Relaxed structures: InN

Biaxial strain was applied to InN in the (0001) plane. Positive strain is tensile. The atoms and the rest of the lattice relaxed, so that the only stress is the imposed one.

InN (P63mc), -1.2% biaxial strain in the (0001) plane, relaxed in PBEsol (Quantum ESPRESSO):
{"group": "P6_3mc", "cell": {"a": 3.489, "c": 5.757}, "sites": [["In", "2b", "1/3", "2/3", 0.0029], ["N", "2b", "1/3", "2/3", 0.3771]]}

InN (P63mc), -1.2% biaxial strain in the (0001) plane, relaxed in TPSS (VASP):
{"group": "P6_3mc", "cell": {"a": 3.537, "c": 5.826}, "sites": [["In", "2b", "1/3", "2/3", 0.0027], ["N", "2b", "1/3", "2/3", 0.3773]]}

InN (P63mc), +1.2% biaxial strain in the (0001) plane, relaxed in TPSS (VASP):
{"group": "P6_3mc", "cell": {"a": 3.623, "c": 5.709}, "sites": [["In", "2b", "1/3", "2/3", 0.9977], ["N", "2b", "1/3", "2/3", 0.3823]]}

InN (P63mc), +2.4% biaxial strain in the (0001) plane, relaxed in TPSS (VASP):
{"group": "P6_3mc", "cell": {"a": 3.666, "c": 5.647}, "sites": [["In", "2b", "1/3", "2/3", 0.9951], ["N", "2b", "1/3", "2/3", 0.3849]]}

InN (P63mc), +2.4% biaxial strain in the (0001) plane, other dimensions held, relaxed in PBEsol (Quantum ESPRESSO):
{"group": "P6_3mc", "cell": {"a": 3.616, "c": 5.703}, "sites": [["In", "2b", "1/3", "2/3", 0.9982], ["N", "2b", "1/3", "2/3", 0.3818]]}

InN (P63mc), +2.4% biaxial strain in the (0001) plane, other dimensions held, relaxed in TPSS (VASP):
{"group": "P6_3mc", "cell": {"a": 3.666, "c": 5.769}, "sites": [["In", "2b", "1/3", "2/3", 0.9978], ["N", "2b", "1/3", "2/3", 0.3822]]}
